Relaxed structures: GaAl2BBi4

In GaAl2BBi4, every Al atom was replaced by Sc, Y, In or Sb. Each began in the structure of GaAl2BBi4, and the atoms and the lattice relaxed within its symmetry.

GaSc2BBi4 (P3m1), held on the lattice of GaAl2BBi4, relaxed in PBE (VASP):
{"group": "P3m1", "cell": {"a": 4.378, "c": 14.569}, "sites": [["B", "1a", 0, 0, 0.2448], ["Bi", "1a", 0, 0, 0.4047], ["Bi", "1a", 0, 0, 0.9531], ["Bi", "1c", "2/3", "1/3", 0.203], ["Bi", "1c", "2/3", "1/3", 0.6788], ["Ga", "1c", "2/3", "1/3", 0.0186], ["Sc", "1a", 0, 0, 0.759], ["Sc", "1c", "2/3", "1/3", 0.4881]]}
